Relaxed structures: Y2ScInN4

In Y2ScInN4, a fraction x of the Y atoms was replaced by Ga. Every composition used one cell of 8 atoms with 2 of these sites, and the atoms and the lattice relaxed.

Ga2ScInN4 (Pmmm), unstable to distortion according to a learned potential, relaxed in PBE (VASP):
{"group": "Pmmm", "cell": {"a": 3.173, "b": 4.489, "c": 6.304}, "sites": [["Ga", "2q", 0, 0, 0.2554], ["In", "1f", 0.5, 0.5, 0], ["N", "1b", 0.5, 0, 0], ["N", "1d", 0.5, 0, 0.5], ["N", "2r", 0, 0.5, 0.2584], ["Sc", "1h", 0.5, 0.5, 0.5]]}
